Relaxed structures: Li3PS4

One point defect at a time was put into Li3PS4: Li vacancy (site 2 of 2); S vacancy; P-on-S antisite. The perfect cell has 32 atoms. Its lattice was held, and the atoms relaxed.

Li3PS4 (I-42m), relaxed in r2SCAN:
{"group": "I-42m", "cell": {"a": 5.566, "c": 10.088}, "sites": [["Li", "2b", 0, 0, 0.5], ["Li", "4d", 0, 0.5, 0.25], ["P", "2a", 0, 0, 0], ["S", "8i", 0.2128, 0.2128, 0.1174]]}

A neutral Li vacancy (site 2 of 2) in Li3PS4 (I-42m), 32-atom cell, spin-polarized, relaxed in r2SCAN:
{"group": "I-4", "cell": {"a": 7.872, "c": 20.177}, "sites": [["Li", "2a", 0, 0, 0], ["Li", "2b", 0, 0, 0.5], ["Li", "2c", 0, 0.5, 0.25], ["Li", "4e", 0, 0, 0.2479], ["Li", "4f", 0, 0.5, 0.0019], ["Li", "8g", 0.2356, 0.2579, 0.629], ["P", "8g", 0.2489, 0.751, 0.1267], ["S", "8g", 0.0318, 0.7527, 0.0698], ["S", "8g", 0.0345, 0.2484, 0.3164], ["S", "8g", 0.0426, 0.75, 0.5651], ["S", "8g", 0.0441, 0.2624, 0.8127]]}

A neutral Li vacancy (site 2 of 2) in Li3PS4 (I-42m), 32-atom cell, spin-polarized, relaxed in LDA:
{"group": "I-4", "cell": {"a": 7.719, "c": 19.641}, "sites": [["Li", "2a", 0, 0, 0], ["Li", "2b", 0, 0, 0.5], ["Li", "2c", 0, 0.5, 0.25], ["Li", "4e", 0, 0, 0.2449], ["Li", "4f", 0, 0.5, 0.0043], ["Li", "8g", 0.2337, 0.2629, 0.6315], ["P", "8g", 0.2487, 0.2504, 0.8717], ["S", "8g", 0.0277, 0.7546, 0.071], ["S", "8g", 0.0287, 0.2463, 0.3148], ["S", "8g", 0.0394, 0.7488, 0.5641], ["S", "8g", 0.0448, 0.2718, 0.8075]]}

A neutral S vacancy in Li3PS4 (I-42m), 32-atom cell, relaxed in r2SCAN:
31
Lattice="5.5664 -5.5664 0 -5.5664 -5.5664 0 -5.5664 0 -10.0884" pbc="T T T"
Li -2.815 -8.318 -10.086
P -0.05 -5.517 -10.066
S -4.441 -9.895 -8.867
S -6.774 -6.731 -8.902
S -1.238 -6.691 -8.867
S -4.402 -4.358 -8.902
Li -8.382 -5.539 -7.576
Li -5.594 -2.751 -7.576
Li -5.606 -8.312 -7.521
Li -2.821 -5.527 -7.521
S -3.881 -1.685 -6.361
S -3.983 -7.15 -6.221
S -7.172 -3.96 -6.23
P -2.624 -2.943 -5.206
P -2.782 -8.35 -5.052
Li -5.573 -5.56 -4.964
Li 0.442 -6.008 -4.785
S -1.615 -7.144 -3.862
S -3.964 -3.955 -3.919
S 1.577 -3.951 -3.862
S -1.611 -1.603 -3.919
Li 0.011 -8.392 -2.545
Li 2.826 -5.577 -2.545
Li -2.836 -5.516 -2.546
Li -0.051 -2.73 -2.546
S -1.233 -9.9 -1.159
S -4.43 -6.702 -1.153
S 1.165 -6.731 -1.216
S -1.204 -4.363 -1.172
Li -2.846 -8.286 -0.004
P -0.011 -5.555 -0.009

A neutral S vacancy in Li3PS4 (I-42m), 32-atom cell, relaxed in LDA:
31
Lattice="5.4579 -5.4579 0 -5.4579 -5.4579 0 -5.4579 0 -9.8207" pbc="T T T"
Li -2.789 -8.127 -9.766
P -5.458 -5.457 -9.813
P -0.075 -5.383 -9.782
Li -2.794 -2.664 -9.811
S -4.392 -9.635 -8.581
S -6.652 -6.629 -8.623
S -1.281 -6.524 -8.581
S -4.287 -4.264 -8.623
Li -8.226 -5.396 -7.42
Li -5.52 -2.69 -7.42
Li -5.632 -8.212 -7.166
Li -2.703 -5.284 -7.166
S -3.817 -1.641 -6.266
S -3.886 -7.03 -6.142
S -6.988 -3.928 -6.085
P -2.556 -2.902 -5.154
P -2.713 -8.203 -4.933
Li -5.424 -5.491 -4.914
Li 0.463 -5.92 -4.633
S -3.869 -3.922 -3.87
S -1.536 -1.589 -3.87
S -1.561 -6.993 -3.74
S 1.535 -3.897 -3.74
Li 0.033 -8.253 -2.51
Li 2.795 -5.491 -2.51
Li -2.772 -5.413 -2.463
Li -0.045 -2.686 -2.463
S -1.242 -9.674 -1.167
S 1.16 -6.618 -1.226
S -4.342 -6.573 -1.121
S -1.205 -4.253 -1.126

A neutral P-on-S antisite in Li3PS4 (I-42m), 32-atom cell, spin-polarized, relaxed in r2SCAN:
32
Lattice="5.5664 -5.5664 0 -5.5664 -5.5664 0 -5.5664 0 -10.0884" pbc="T T T"
Li -2.787 -2.78 -10.066
S -4.347 -9.967 -8.93
S -6.739 -6.757 -8.9
S -1.166 -6.786 -8.93
S -4.376 -4.394 -8.9
Li -5.461 -8.319 -7.609
Li -2.813 -5.672 -7.609
Li -8.328 -5.566 -7.567
Li -5.567 -2.805 -7.567
P -1.657 -3.91 -6.36
S -3.962 -1.604 -6.26
S -3.984 -7.149 -6.194
S -7.17 -3.962 -6.214
P -2.792 -8.341 -5.042
Li 0.106 -5.672 -5.032
Li -5.577 -5.556 -4.984
P -2.802 -2.764 -5.009
S -1.607 -7.145 -3.861
S 1.578 -3.959 -3.861
S -4.003 -3.925 -3.8
S -1.641 -1.563 -3.8
Li -0.035 -8.329 -2.485
Li -2.799 -5.548 -2.526
Li 2.763 -5.531 -2.485
Li -0.019 -2.767 -2.526
S -1.188 -9.945 -1.162
S -4.374 -6.759 -1.2
S 1.185 -6.751 -1.186
S -1.178 -4.389 -1.197
Li -2.77 -2.796 -0.055
P -5.555 -5.578 -0.008
P 0.002 -5.568 -0.003

A neutral P-on-S antisite in Li3PS4 (I-42m), 32-atom cell, spin-polarized, relaxed in LDA:
32
Lattice="5.4579 -5.4579 0 -5.4579 -5.4579 0 -5.4579 0 -9.8207" pbc="T T T"
P -5.458 -5.458 -9.819
Li -2.726 -2.732 -9.788
S -4.233 -9.762 -8.681
S -1.154 -6.683 -8.681
S -6.632 -6.644 -8.631
S -4.272 -4.284 -8.631
Li -5.355 -8.17 -7.442
Li -2.746 -5.561 -7.442
Li -8.178 -5.465 -7.352
Li -5.451 -2.738 -7.352
S -3.943 -6.973 -6.053
S -7.024 -3.891 -6.083
P -1.538 -3.92 -6.13
S -3.914 -1.544 -6.094
P -2.747 -8.169 -4.909
Li 0.075 -5.533 -4.876
Li -5.486 -5.43 -4.858
P -2.736 -2.722 -4.889
S -1.569 -6.985 -3.729
S -3.948 -3.872 -3.69
S 1.527 -3.889 -3.729
S -1.586 -1.51 -3.69
Li -2.75 -5.433 -2.465
Li -0.025 -2.708 -2.465
Li -0.036 -8.163 -2.427
Li 2.706 -5.421 -2.427
S -1.181 -9.734 -1.159
S -4.261 -6.655 -1.197
S 1.182 -6.64 -1.173
S -1.173 -4.285 -1.191
Li -2.714 -2.743 -0.06
P -5.44 -5.476 -0.019
